Relaxed structures: Ag5Cu4

Films of Ag5Cu4 were cut with (110) or (101) faces. Each has the bulk's composition, and bare surfaces. The in-plane lattice was held at the bulk's, and all atoms relaxed.

Ag5Cu4 (I4/mmm), relaxed in r2SCAN:
{"group": "I4/mmm", "cell": {"a": 2.855, "c": 32.465}, "sites": [["Ag", "2a", 0, 0, 0], ["Ag", "4e", 0, 0, 0.1293], ["Ag", "4e", 0, 0, 0.4354], ["Cu", "4e", 0, 0, 0.2281], ["Cu", "4e", 0, 0, 0.3156]]}

Ag5Cu4 (I4/mmm), relaxed in PBEsol:
{"group": "I4/mmm", "cell": {"a": 2.83, "c": 32.168}, "sites": [["Ag", "2a", 0, 0, 0], ["Ag", "4e", 0, 0, 0.1282], ["Ag", "4e", 0, 0, 0.436], ["Cu", "4e", 0, 0, 0.2278], ["Cu", "4e", 0, 0, 0.3168]]}

The (110) surface of Ag5Cu4 (I4/mmm), 8.0 Å film, relaxed in r2SCAN:
36
Lattice="4.0368 0 0 -2.0184 16.2456 0 0 0 19.0038" pbc="T T F"
Ag 2.018 0 6.45
Ag 0 2.103 6.439
Ag 2.018 4.251 6.418
Ag 0 11.995 6.418
Ag 2.018 14.143 6.439
Cu 0 6.032 6.601
Cu 2.018 7.436 6.607
Cu 0 8.81 6.607
Cu 2.018 10.214 6.601
Ag 0 0 8.461
Ag 2.018 2.079 8.45
Ag 0 4.129 8.464
Cu 2.018 5.9 8.487
Cu 0 10.345 8.487
Ag 2.018 12.116 8.464
Ag 0 14.167 8.45
Cu 0 7.374 8.561
Cu 2.018 8.872 8.561
Cu 2.018 7.374 10.442
Cu 0 8.872 10.442
Ag 2.018 0 10.543
Ag 2.018 4.129 10.54
Cu 0 5.9 10.517
Cu 2.018 10.345 10.517
Ag 0 12.116 10.54
Ag 0 2.079 10.553
Ag 2.018 14.167 10.553
Cu 2.018 6.032 12.403
Cu 0 7.436 12.397
Cu 2.018 8.81 12.397
Cu 0 10.214 12.403
Ag 0 0 12.554
Ag 2.018 2.103 12.564
Ag 0 4.251 12.586
Ag 2.018 11.995 12.586
Ag 0 14.143 12.564

The (110) surface of Ag5Cu4 (I4/mmm), 8.0 Å film, relaxed in PBEsol:
36
Lattice="4.0018 0 0 -2.0009 16.0859 0 0 0 19.0038" pbc="T T F"
Ag 2.001 0 6.476
Ag 0 2.063 6.467
Ag 2.001 4.165 6.451
Ag 0 11.921 6.451
Ag 2.001 14.023 6.467
Cu 0 5.932 6.621
Cu 2.001 7.349 6.629
Cu 0 8.737 6.629
Cu 2.001 10.154 6.621
Ag 0 0 8.472
Ag 2.001 2.04 8.461
Ag 0 4.056 8.476
Cu 2.001 5.81 8.497
Cu 0 10.276 8.497
Ag 2.001 12.03 8.476
Ag 0 14.046 8.461
Cu 0 7.292 8.565
Cu 2.001 8.794 8.565
Cu 2.001 7.292 10.439
Cu 0 8.794 10.439
Ag 2.001 0 10.532
Ag 0 2.04 10.543
Ag 2.001 4.056 10.528
Cu 0 5.81 10.507
Cu 2.001 10.276 10.507
Ag 0 12.03 10.528
Ag 2.001 14.046 10.543
Cu 2.001 5.932 12.383
Cu 0 7.349 12.375
Cu 2.001 8.737 12.375
Cu 0 10.154 12.383
Ag 0 0 12.527
Ag 2.001 2.063 12.536
Ag 0 14.023 12.536
Ag 0 4.165 12.552
Ag 2.001 11.921 12.552

The (101) surface of Ag5Cu4 (I4/mmm), 11.3 Å film, relaxed in r2SCAN:
36
Lattice="2.8544 0 0 -1.4272 16.3082 0 0 0 23.9163" pbc="T T F"
Ag 1.427 1.942 6.428
Cu 1.427 6.12 7.144
Cu 1.427 8.768 7.36
Ag 1.427 11.602 7.396
Ag 1.427 16.004 7.514
Ag 0 3.98 7.848
Cu 0 7.293 8.664
Ag 0 13.799 8.662
Cu 0 10.01 8.915
Ag 1.427 1.625 9.154
Cu 1.427 5.494 9.648
Cu 1.427 8.521 10.219
Ag 1.427 11.856 10.282
Ag 1.427 15.697 10.384
Ag 0 3.503 10.74
Cu 0 6.792 11.207
Cu 0 9.965 11.587
Ag 0 13.749 11.892
Ag 1.427 1.306 12.024
Cu 1.427 5.09 12.329
Cu 1.427 8.263 12.71
Ag 1.427 11.552 13.177
Ag 1.427 15.666 13.533
Ag 0 3.199 13.635
Cu 0 6.534 13.698
Cu 0 9.561 14.268
Ag 0 13.43 14.762
Cu 1.427 5.045 15.002
Ag 1.427 1.256 15.254
Cu 1.427 7.762 15.252
Ag 1.427 11.075 16.068
Ag 1.427 15.359 16.402
Ag 0 3.453 16.521
Cu 0 6.286 16.557
Cu 0 8.935 16.772
Ag 0 13.113 17.488

The (101) surface of Ag5Cu4 (I4/mmm), 11.3 Å film, relaxed in PBEsol:
36
Lattice="2.8297 0 0 -1.4148 16.148 0 0 0 23.9163" pbc="T T F"
Ag 1.415 1.901 6.469
Cu 1.415 6.032 7.168
Cu 1.415 8.695 7.38
Ag 1.415 11.514 7.431
Ag 1.415 15.841 7.556
Ag 0 3.905 7.885
Cu 0 7.214 8.684
Ag 0 13.674 8.701
Cu 0 9.937 8.936
Ag 1.415 1.595 9.173
Cu 1.415 5.406 9.654
Cu 1.415 8.446 10.233
Ag 1.415 11.769 10.294
Ag 1.415 15.547 10.398
Ag 0 3.438 10.751
Cu 0 6.711 11.21
Cu 0 9.899 11.59
Ag 0 13.627 11.892
Ag 1.415 1.28 12.025
Cu 1.415 5.008 12.326
Cu 1.415 8.196 12.706
Ag 1.415 11.469 13.166
Ag 1.415 15.508 13.519
Ag 0 3.138 13.623
Cu 0 6.461 13.683
Cu 0 9.501 14.262
Ag 0 13.312 14.744
Cu 1.415 4.97 14.98
Ag 1.415 1.233 15.215
Cu 1.415 7.693 15.232
Ag 1.415 11.002 16.031
Ag 1.415 15.214 16.36
Ag 0 3.393 16.485
Cu 0 6.212 16.536
Cu 0 8.875 16.748
Ag 0 13.006 17.447
